Relaxed structures: CuInSn

A uniaxial stress strained CuInSn along [100]. Positive strain is tensile. Indices refer to the conventional cell of the ordered crystal (I-4m2). On the cubic axes of the simpler crystal in which In and Sn aren't told apart, [100] is of the type <110>. The atoms and the rest of the lattice relaxed, so that the only stress is the imposed one.

CuInSn (F-43m), relaxed in PBEsol (VASP):
{"group": "F-43m", "cell": {"a": 6.322}, "sites": [["Cu", "4c", 0.25, 0.25, 0.25], ["In", "4a", 0, 0, 0], ["Sn", "4b", 0, 0, 0.5]]}

CuInSn (F-43m), -1% uniaxial strain along [100], relaxed in r2SCAN (VASP):
{"group": "Imm2", "cell": {"a": 4.45, "b": 4.513, "c": 6.381}, "sites": [["Cu", "2b", 0, 0.5, 0.9998], ["In", "2a", 0, 0, 0.7516], ["Sn", "2a", 0, 0, 0.2486]]}

CuInSn (F-43m), -1% uniaxial strain along [100], relaxed in PBEsol (VASP):
{"group": "Imm2", "cell": {"a": 4.426, "b": 4.487, "c": 6.345}, "sites": [["Cu", "2b", 0, 0.5, 0.9998], ["In", "2a", 0, 0, 0.7514], ["Sn", "2a", 0, 0, 0.2488]]}

CuInSn (F-43m), +1% uniaxial strain along [100], relaxed in r2SCAN (VASP):
{"group": "Imm2", "cell": {"a": 4.474, "b": 4.54, "c": 6.321}, "sites": [["Cu", "2b", 0, 0.5, 0.4998], ["In", "2a", 0, 0, 0.2515], ["Sn", "2a", 0, 0, 0.7487]]}

CuInSn (F-43m), +1% uniaxial strain along [100], relaxed in PBEsol (VASP):
{"group": "Imm2", "cell": {"a": 4.454, "b": 4.515, "c": 6.295}, "sites": [["Cu", "2b", 0, 0.5, 0.4998], ["In", "2a", 0, 0, 0.2513], ["Sn", "2a", 0, 0, 0.7489]]}

CuInSn (F-43m), +2% uniaxial strain along [100], relaxed in r2SCAN (VASP):
{"group": "Imm2", "cell": {"a": 4.464, "b": 4.584, "c": 6.3}, "sites": [["Cu", "2b", 0, 0.5, 0.4995], ["In", "2a", 0, 0, 0.2525], ["Sn", "2a", 0, 0, 0.748]]}

CuInSn (F-43m), +2% uniaxial strain along [100], relaxed in PBEsol (VASP):
{"group": "Imm2", "cell": {"a": 4.438, "b": 4.56, "c": 6.269}, "sites": [["Cu", "2b", 0, 0.5, 0.4996], ["In", "2a", 0, 0, 0.2525], ["Sn", "2a", 0, 0, 0.7479]]}

CuInSn (F-43m), +2% uniaxial strain along [100], other dimensions held, relaxed in r2SCAN (VASP):
{"group": "Imm2", "cell": {"a": 4.495, "b": 4.584, "c": 6.356}, "sites": [["Cu", "2b", 0, 0.5, 0.4997], ["In", "2a", 0, 0, 0.2519], ["Sn", "2a", 0, 0, 0.7484]]}

CuInSn (F-43m), +2% uniaxial strain along [100], other dimensions held, relaxed in PBEsol (VASP):
{"group": "Imm2", "cell": {"a": 4.47, "b": 4.56, "c": 6.32}, "sites": [["Cu", "2b", 0, 0.5, 0.4997], ["In", "2a", 0, 0, 0.2518], ["Sn", "2a", 0, 0, 0.7486]]}
